Relaxed structures: ScCuGa2

In ScCuGa2, one Sc atom in 8 was replaced by Ti, Zr or W. All runs used one cell of 32 atoms, in which the atoms and the lattice relaxed.

Ti substituting for Sc in ScCuGa2 (P4/mmm), 1 in 8, relaxed in r2SCAN:
{"group": "I4/mmm", "cell": {"a": 7.962, "c": 15.808}, "sites": [["Cu", "8f", 0.25, 0.25, 0.25], ["Cu", "8h", 0.2458, 0.2458, 0], ["Ga", "16n", 0, 0.2469, 0.1226], ["Ga", "16n", 0, 0.2503, 0.3757], ["Sc", "2b", 0, 0, 0.5], ["Sc", "4c", 0, 0.5, 0], ["Sc", "4d", 0, 0.5, 0.25], ["Sc", "4e", 0, 0, 0.2505], ["Ti", "2a", 0, 0, 0]]}

Ti substituting for Sc in ScCuGa2 (P4/mmm), 1 in 8, relaxed in PBEsol:
{"group": "I4/mmm", "cell": {"a": 7.916, "c": 15.667}, "sites": [["Cu", "8f", 0.25, 0.25, 0.25], ["Cu", "8h", 0.2461, 0.2461, 0], ["Ga", "16n", 0, 0.2472, 0.1227], ["Ga", "16n", 0, 0.2502, 0.3756], ["Sc", "2b", 0, 0, 0.5], ["Sc", "4c", 0, 0.5, 0], ["Sc", "4d", 0, 0.5, 0.25], ["Sc", "4e", 0, 0, 0.2504], ["Ti", "2a", 0, 0, 0]]}

Zr substituting for Sc in ScCuGa2 (P4/mmm), 1 in 8, relaxed in r2SCAN:
{"group": "I4/mmm", "cell": {"a": 7.996, "c": 15.903}, "sites": [["Cu", "8f", 0.25, 0.25, 0.25], ["Cu", "8h", 0.2486, 0.2486, 0.5], ["Ga", "16n", 0, 0.2497, 0.3752], ["Ga", "16n", 0, 0.2511, 0.1253], ["Sc", "2b", 0, 0, 0.5], ["Sc", "4c", 0, 0.5, 0], ["Sc", "4d", 0, 0.5, 0.25], ["Sc", "4e", 0, 0, 0.2499], ["Zr", "2a", 0, 0, 0]]}

Zr substituting for Sc in ScCuGa2 (P4/mmm), 1 in 8, relaxed in PBEsol:
{"group": "I4/mmm", "cell": {"a": 7.948, "c": 15.762}, "sites": [["Cu", "8f", 0.25, 0.25, 0.25], ["Cu", "8h", 0.2488, 0.2488, 0.5], ["Ga", "16n", 0, 0.2497, 0.3752], ["Ga", "16n", 0, 0.2512, 0.1254], ["Sc", "2b", 0, 0, 0.5], ["Sc", "4c", 0, 0.5, 0], ["Sc", "4d", 0, 0.5, 0.25], ["Sc", "4e", 0, 0, 0.2499], ["Zr", "2a", 0, 0, 0]]}

W substituting for Sc in ScCuGa2 (P4/mmm), 1 in 8, relaxed in r2SCAN:
{"group": "I4/mmm", "cell": {"a": 7.954, "c": 15.72}, "sites": [["Cu", "8f", 0.25, 0.25, 0.25], ["Cu", "8h", 0.2453, 0.2453, 0], ["Ga", "16n", 0, 0.2471, 0.1224], ["Ga", "16n", 0, 0.2501, 0.3764], ["Sc", "2b", 0, 0, 0.5], ["Sc", "4c", 0, 0.5, 0], ["Sc", "4d", 0, 0.5, 0.25], ["Sc", "4e", 0, 0, 0.2507], ["W", "2a", 0, 0, 0]]}

W substituting for Sc in ScCuGa2 (P4/mmm), 1 in 8, relaxed in PBEsol:
{"group": "I4/mmm", "cell": {"a": 7.911, "c": 15.586}, "sites": [["Cu", "8f", 0.25, 0.25, 0.25], ["Cu", "8h", 0.2457, 0.2457, 0], ["Ga", "16n", 0, 0.2477, 0.1227], ["Ga", "16n", 0, 0.25, 0.3763], ["Sc", "2b", 0, 0, 0.5], ["Sc", "4c", 0, 0.5, 0], ["Sc", "4d", 0, 0.5, 0.25], ["Sc", "4e", 0, 0, 0.2506], ["W", "2a", 0, 0, 0]]}
